Computed properties of LiSbS2 (P21/m)

The starting structure is that of LiAsSe2 (P-1), with As replaced by Sb and Se replaced by S.

How was it computed?
Our DFT code relaxed the cell in PBE, with our DFT code's soft PAW datasets, plane waves to 420 eV, Gaussian smearing of 0.02 eV. That geometry also served for G0W0@PBE (VASP). A copy was also relaxed with the machine-learned potential PET-OMat-S.

Computing times, on virtual CPUs of a shared Intel Xeon (Granite Rapids) server
Method | k-points | One run
PBE (our DFT code) | 4×4×4 | 36 s on 1 CPU
r2SCAN (our DFT code) | 4×4×4 | 33 s on 1 CPU
HSE06 (VASP) | 3×3×2 | not given
G0W0@PBE (VASP) | 2×2×2 | not given
PET-OMat-S | n/a | under 1 s on 1 CPU
One run is the wall time to compute the 8-atom cell from scratch, at fixed geometry with those k-points, plus any analysis of its bands, orbitals and charges, which differs between methods.

The G0W0@PBE k-mesh misses a band edge, which was reached by a step of 0.18 eV along the PBE bands. The formation energy's elemental references include the S8 molecule.

Where are the atoms?
data_LiSbS2
_symmetry_space_group_name_H-M 'P21/m'
_symmetry_Int_Tables_number 11
_cell_length_a 5.608
_cell_length_b 5.505
_cell_length_c 5.687
_cell_angle_alpha 90
_cell_angle_beta 91.51
_cell_angle_gamma 90
loop_
_atom_site_label
_atom_site_fract_x
_atom_site_fract_y
_atom_site_fract_z
Li1 0.2544 0.25 0.0037
S1 0.224 0.25 0.497
S2 0.747 0.25 0.0126
Sb1 0.771 0.25 0.4337

Li has 6 S at 2.75 to 2.88 Å; Sb has 5 S at 2.39 to 3.10 Å.

What does the calculation predict?
Band gap (eV): G0W0@PBE gives 0.59
Formation energy (eV/atom): PBE gives −0.661, PET-OMat-S gives −0.661
Volume per atom (Å³): PBE gives 21.94, PET-OMat-S gives 21.67
Bulk modulus (GPa): PBE gives 25

What has been measured?
A sample of this composition has been made, with a cell that fits C2/c (Huber et al., 2014).

What is known of its stability?
At 0 K, PBE finds it unstable, with imaginary vibration at the zone centre (down to 79i cm⁻¹).